Rb3AuO2 (R-3c)

This crystal was built from Na3AuO2 (R-3c; itself made from Na3AuS2 by substitution) by replacing Na by Rb.

Method
Structure relaxed by PBE in the program VASP. Relaxed separately: the machine-learned potential MACE-MPA-0+D3(BJ).

Computing times, on virtual CPUs of a shared server
Method | k-points | One run
PBE (VASP) | 4×4×4 | 3.4 min on 1 CPU
MACE-MPA-0+D3(BJ) | n/a | under 1 s on 1 CPU
One run is the wall time to compute the 12-atom cell from scratch, at fixed geometry with those k-points, plus any analysis of its bands, orbitals and charges, which differs between methods.

Structure
{"space_group": "R-3c (No. 167, hexagonal axes)", "abc_angstrom": [8.344, 8.344, 15.707], "angles": [90, 90, 120], "sites": [["O", "12c", 0, 0, 0.1293], ["Rb", "18e", 0, 0.2611, 0.25], ["Au", "6b", 0, 0, 0]]}

Stability
At 0 K, MACE-MPA-0+D3(BJ) finds no imaginary vibration at the zone centre.

Properties
Property | PBE | MACE-MPA-0+D3(BJ)
Band gap (eV) | 1.92 | n/a
Formation energy (eV/atom) | −0.983 | −1.098
Volume per atom (Å³) | 26.31 | 24.97
Bulk modulus (GPa) | n/a | 29
Harmonic-mean electron mass (m_e) | 1.060 | n/a

In PBE the gap is direct; the valence edge is mainly O p and Au d; the conduction edge is mainly Au d and Rb s.